Relaxed structures: TaN

In TaN, one Ta atom in 18 was replaced by Ni or Rh. All runs used one cell of 36 atoms, in which the atoms and the lattice relaxed.

Ni substituting for Ta in TaN (P-6m2), 1 in 18, relaxed in r2SCAN:
{"group": "R3m", "cell": {"a": 8.806, "c": 17.205}, "sites": [["N", "9b", 0.2155, 0.4311, 0.2466], ["N", "9b", 0.2174, 0.4349, 0.4177], ["N", "9b", 0.2215, 0.4431, 0.7486], ["N", "9b", 0.2218, 0.4436, 0.9178], ["N", "9b", 0.2219, 0.4438, 0.0831], ["N", "9b", 0.222, 0.444, 0.583], ["Ni", "3a", 0, 0, 0.6801], ["Ta", "3a", 0, 0, 0.1664], ["Ta", "3a", 0, 0, 0.3344], ["Ta", "3a", 0, 0, 0.5062], ["Ta", "3a", 0, 0, 0.83], ["Ta", "3a", 0, 0, 0.999], ["Ta", "18c", 0.0005, 0.3326, 0.1662], ["Ta", "18c", 0.0047, 0.3351, 0.3328]]}

Ni substituting for Ta in TaN (P-6m2), 1 in 18, relaxed in PBEsol:
{"group": "R3m", "cell": {"a": 8.769, "c": 17.121}, "sites": [["N", "9b", 0.2153, 0.4307, 0.9132], ["N", "9b", 0.2175, 0.435, 0.0844], ["N", "9b", 0.2217, 0.4433, 0.4153], ["N", "9b", 0.2218, 0.4436, 0.5844], ["N", "9b", 0.222, 0.4439, 0.7498], ["N", "9b", 0.2222, 0.4444, 0.2495], ["Ni", "3a", 0, 0, 0.3465], ["Ta", "3a", 0, 0, 0.0011], ["Ta", "3a", 0, 0, 0.173], ["Ta", "3a", 0, 0, 0.4967], ["Ta", "3a", 0, 0, 0.6657], ["Ta", "3a", 0, 0, 0.8332], ["Ta", "18c", 0.0004, 0.3325, 0.8328], ["Ta", "18c", 0.0048, 0.3355, 0.9995]]}

Ni substituting for Ta in TaN (P-6m2), 1 in 18, relaxed in r2SCAN+rVV10:
{"group": "R3m", "cell": {"a": 8.786, "c": 17.176}, "sites": [["N", "9b", 0.2157, 0.4313, 0.9133], ["N", "9b", 0.2176, 0.4352, 0.0843], ["N", "9b", 0.2216, 0.4431, 0.4153], ["N", "9b", 0.2218, 0.4436, 0.5844], ["N", "9b", 0.2219, 0.4439, 0.7498], ["N", "9b", 0.222, 0.444, 0.2496], ["Ni", "3a", 0, 0, 0.3465], ["Ta", "3a", 0, 0, 0.001], ["Ta", "3a", 0, 0, 0.1729], ["Ta", "3a", 0, 0, 0.4967], ["Ta", "3a", 0, 0, 0.6657], ["Ta", "3a", 0, 0, 0.8331], ["Ta", "18c", 0.0005, 0.3326, 0.8328], ["Ta", "18c", 0.0047, 0.3352, 0.9995]]}

Ni substituting for Ta in TaN (P-6m2), 1 in 18, relaxed in HSE06:
{"group": "R3m", "cell": {"a": 8.782, "c": 17.138}, "sites": [["N", "9b", 0.2155, 0.4309, 0.9135], ["N", "9b", 0.2167, 0.4334, 0.0847], ["N", "9b", 0.2215, 0.4431, 0.4152], ["N", "9b", 0.2217, 0.4435, 0.5846], ["N", "9b", 0.2219, 0.4439, 0.7499], ["N", "9b", 0.2219, 0.4439, 0.2497], ["Ni", "3a", 0, 0, 0.3434], ["Ta", "3a", 0, 0, 0.0011], ["Ta", "3a", 0, 0, 0.1729], ["Ta", "3a", 0, 0, 0.4957], ["Ta", "3a", 0, 0, 0.6656], ["Ta", "3a", 0, 0, 0.8332], ["Ta", "18c", 0.0006, 0.3327, 0.833], ["Ta", "18c", 0.0048, 0.3349, 0.9996]]}

Ni substituting for Ta in TaN (P-6m2), 1 in 18, relaxed in HISS:
{"group": "R3m", "cell": {"a": 8.754, "c": 17.091}, "sites": [["N", "9b", 0.2154, 0.4309, 0.9136], ["N", "9b", 0.2165, 0.4331, 0.0847], ["N", "9b", 0.2215, 0.4429, 0.4151], ["N", "9b", 0.2217, 0.4435, 0.5846], ["N", "9b", 0.2218, 0.4436, 0.2497], ["N", "9b", 0.2219, 0.4439, 0.7498], ["Ni", "3a", 0, 0, 0.3432], ["Ta", "3a", 0, 0, 0.0011], ["Ta", "3a", 0, 0, 0.1729], ["Ta", "3a", 0, 0, 0.4955], ["Ta", "3a", 0, 0, 0.6655], ["Ta", "3a", 0, 0, 0.8332], ["Ta", "18c", 0.0005, 0.3345, 0.4996], ["Ta", "18c", 0.0048, 0.3346, 0.9996]]}

Rh substituting for Ta in TaN (P-6m2), 1 in 18, relaxed in r2SCAN:
{"group": "R3m", "cell": {"a": 8.817, "c": 17.298}, "sites": [["N", "9b", 0.2137, 0.4275, 0.2447], ["N", "9b", 0.2142, 0.4284, 0.4184], ["N", "9b", 0.2213, 0.4426, 0.7483], ["N", "9b", 0.2215, 0.443, 0.5835], ["N", "9b", 0.2218, 0.4436, 0.0827], ["N", "9b", 0.2222, 0.4443, 0.9175], ["Rh", "3a", 0, 0, 0.6842], ["Ta", "3a", 0, 0, 0.1661], ["Ta", "3a", 0, 0, 0.3342], ["Ta", "3a", 0, 0, 0.5055], ["Ta", "3a", 0, 0, 0.8328], ["Ta", "3a", 0, 0, 0.9996], ["Ta", "18c", 0.0007, 0.3318, 0.1661], ["Ta", "18c", 0.0047, 0.3344, 0.3327]]}

Rh substituting for Ta in TaN (P-6m2), 1 in 18, relaxed in PBEsol:
{"group": "R3m", "cell": {"a": 8.779, "c": 17.213}, "sites": [["N", "9b", 0.2137, 0.4274, 0.9114], ["N", "9b", 0.2147, 0.4295, 0.085], ["N", "9b", 0.2215, 0.4429, 0.4151], ["N", "9b", 0.2218, 0.4436, 0.7495], ["N", "9b", 0.2218, 0.4436, 0.25], ["N", "9b", 0.2222, 0.4443, 0.5842], ["Rh", "3a", 0, 0, 0.3501], ["Ta", "3a", 0, 0, 0.0009], ["Ta", "3a", 0, 0, 0.1722], ["Ta", "3a", 0, 0, 0.4994], ["Ta", "3a", 0, 0, 0.6662], ["Ta", "3a", 0, 0, 0.8329], ["Ta", "18c", 0.0005, 0.3317, 0.8327], ["Ta", "18c", 0.0048, 0.3349, 0.9993]]}

Rh substituting for Ta in TaN (P-6m2), 1 in 18, relaxed in r2SCAN+rVV10:
{"group": "R3m", "cell": {"a": 8.797, "c": 17.269}, "sites": [["N", "9b", 0.2139, 0.4277, 0.9114], ["N", "9b", 0.2144, 0.4287, 0.085], ["N", "9b", 0.2213, 0.4426, 0.415], ["N", "9b", 0.2216, 0.4431, 0.2502], ["N", "9b", 0.2218, 0.4436, 0.7494], ["N", "9b", 0.2222, 0.4443, 0.5842], ["Rh", "3a", 0, 0, 0.3506], ["Ta", "3a", 0, 0, 0.0008], ["Ta", "3a", 0, 0, 0.1722], ["Ta", "3a", 0, 0, 0.4994], ["Ta", "3a", 0, 0, 0.6662], ["Ta", "3a", 0, 0, 0.8328], ["Ta", "18c", 0.0006, 0.3318, 0.8327], ["Ta", "18c", 0.0047, 0.3345, 0.9993]]}

Rh substituting for Ta in TaN (P-6m2), 1 in 18, relaxed in HSE06:
{"group": "R3m", "cell": {"a": 8.791, "c": 17.239}, "sites": [["N", "9b", 0.2134, 0.4269, 0.2448], ["N", "9b", 0.2143, 0.4286, 0.418], ["N", "9b", 0.2213, 0.4426, 0.7483], ["N", "9b", 0.2215, 0.443, 0.5836], ["N", "9b", 0.2218, 0.4437, 0.0828], ["N", "9b", 0.2222, 0.4444, 0.9175], ["Rh", "3a", 0, 0, 0.6845], ["Ta", "3a", 0, 0, 0.1661], ["Ta", "3a", 0, 0, 0.3342], ["Ta", "3a", 0, 0, 0.5057], ["Ta", "3a", 0, 0, 0.8328], ["Ta", "3a", 0, 0, 0.9996], ["Ta", "18c", 0.0006, 0.3318, 0.1661], ["Ta", "18c", 0.0047, 0.3343, 0.3327]]}

Rh substituting for Ta in TaN (P-6m2), 1 in 18, relaxed in HISS:
{"group": "R3m", "cell": {"a": 8.762, "c": 17.194}, "sites": [["N", "9b", 0.2134, 0.4268, 0.9116], ["N", "9b", 0.2143, 0.4285, 0.0846], ["N", "9b", 0.2212, 0.4424, 0.4149], ["N", "9b", 0.2213, 0.4426, 0.2503], ["N", "9b", 0.2219, 0.4438, 0.7494], ["N", "9b", 0.2222, 0.1111, 0.9175], ["Rh", "3a", 0, 0, 0.3515], ["Ta", "3a", 0, 0, 0.0008], ["Ta", "3a", 0, 0, 0.1724], ["Ta", "3a", 0, 0, 0.4995], ["Ta", "3a", 0, 0, 0.6662], ["Ta", "3a", 0, 0, 0.8327], ["Ta", "18c", 0.0007, 0.3319, 0.8327], ["Ta", "18c", 0.0046, 0.334, 0.9993]]}
